Crystal record: K2NbCl3Br3 (R3m)

K2NbCl3Br3 was derived from K2ReCl3Br3 (R3m; itself made from K2ReCl6 by substitution) by replacing Re by Nb.

VASP relaxed the cell in PBE, with PBE PAW potentials (Cl, K_sv, Br, Nb_sv), a 450 eV cutoff, Gaussian smearing of 0.1 eV. A copy was also relaxed with the machine-learned potential MACE-MPA-0.

Computing times, on virtual CPUs of a shared server
Method | k-points | One run
PBE (VASP) | 6×6×6 | 2.8 min on 2 CPUs
MACE-MPA-0 | n/a | under 1 s on 1 CPU
One run is the wall time to compute the 9-atom cell from scratch, at fixed geometry with those k-points, plus any analysis of its bands, orbitals and charges, which differs between methods.

A machine-learned potential finds that this structure, once disturbed, distorts and gains at least 10 meV per atom. The density of states is a broadened average over interpolated bands, and can be 20% or more from the value at the Fermi level itself. The formation energy's elemental references include the Br2 molecule.

Property | Method and value
Formation energy (eV/atom) | PBE gives −1.491, MACE-MPA-0 gives −1.592
Volume per atom (Å³) | PBE gives 31.36, MACE-MPA-0 gives 32.07
Density of states at E_F (states/eV per atom) | PBE gives 0.92

It has no band gap in PBE, and the states at the Fermi level are mainly Nb d.

At 0 K, MACE-MPA-0 finds it unstable, with imaginary vibration at the zone centre (down to 28i cm⁻¹).

The crystal is trigonal (R3m). Its primitive cell in extended XYZ format, in Å:
9
Lattice="5.967 2.1333 3.6949 5.967 -4.2665 0 5.967 2.1333 -3.6949" pbc="T T T"
Cl 10.501 -1.14 1.974
Cl 10.501 2.279 0
Cl 10.501 -1.14 -1.974
K 13.435 0 0
K 4.457 0 0
Br 7.423 -2.169 0
Br 7.423 1.085 1.879
Br 7.423 1.085 -1.879
Nb 17.842 0 0